Orthorhombic Ni3IrCo4 from first principles

Ni3IrCo4 was modelled from IrCo (I41/amd) by replacing 75% of the Ir by Ni in an ordered pattern.

Method
The geometry is from r2SCAN (our DFT code, 500 eV cutoff) under symmetry constraints. Single-point runs followed with LDA (VASP). Values from PBEsol (our DFT code) and the machine-learned potential PET-OMat-S follow a separate relaxation.

Computing times, on virtual CPUs of a shared AMD EPYC server
Method | k-points | One run
r2SCAN (our DFT code) | 9×9×7 | 2.9 min on 2 CPUs
PBEsol (our DFT code) | 9×9×7 | 2.9 min on 1 CPU
LDA (VASP) | 9×9×7 | not given
r2SCAN+rVV10 (our DFT code) | 9×9×7 | 2.8 min on 1 CPU
HISS (our DFT code) | 7×7×6 | 4.8 min on 12 CPUs
PET-OMat-S | n/a | under 1 s on 1 CPU
PBEsol+DMFT (w2dynamics) | 8×8×8 | not given
One run is the wall time to compute the 8-atom cell from scratch, at fixed geometry with those k-points, plus any analysis of its bands, orbitals and charges, which differs between methods. DMFT's k-points and times are for primitive cells, which can have fewer atoms, and one run covers its bands and all the iterations of its loop.

r2SCAN tends to overstate a metal's moments. The density of states is a broadened average over interpolated bands, and can be 20% or more from the value at the Fermi level itself. The spins were started parallel, and another order may lie lower.

Structure
The crystal is orthorhombic (C222). Its primitive cell in fractional coordinates:
a, b, c = 4.302, 4.302, 5.097 Å; α, β, γ = 90°, 90°, 72.69°
Co 0.5 0 0.75
Co 0 0.5 0.25
Co 0.5 0.5 0.0068
Co 0 0 0.4932
Ni 0 0 0.0074
Ni 0.5 0.5 0.4926
Ni 0.5 0 0.25
Ir 0 0.5 0.75

Stability
At 0 K, r2SCAN finds no imaginary vibration at the zone centre. Its r2SCAN energy of mixing from IrCo and NiCo in the I41/amd structure is −9 meV/atom.

Properties
Property | r2SCAN | PBEsol | PET-OMat-S | LDA
Formation energy (eV/atom) | −0.014 | 0.021 | 0.016 | n/a
Spin moment per atom (μB) | 1.31 | 1.09 | n/a | 1.05
Volume per atom (Å³) | 11.26 | 10.95 | 11.40 | n/a
Bulk modulus (GPa) | n/a | 243 | 177 | n/a
Density of states within 0.4 eV of E_F (states/eV per atom) | 0.85 | 1.27 | n/a | 1.42
Shear modulus (GPa) | n/a | 123 | 97 | n/a
Debye temperature from elasticity (K) | n/a | 489 | 437 | n/a

It has no band gap in r2SCAN, and the states at the Fermi level are mainly Co d and Ni d. Dynamical mean-field theory (PBEsol+DMFT in w2dynamics; U = 7.3 eV and J = 0.88 eV on Co d; U = 8.5 eV and J = 0.93 eV on Ni d) describes the paramagnet at 600 K. Such results depend on U and J. The paramagnet is a metal whose quasiparticles are damped, so its mass enhancement is rough. It has a mass enhancement of 2.4 and unscreened d moments of up to 1.1 μB.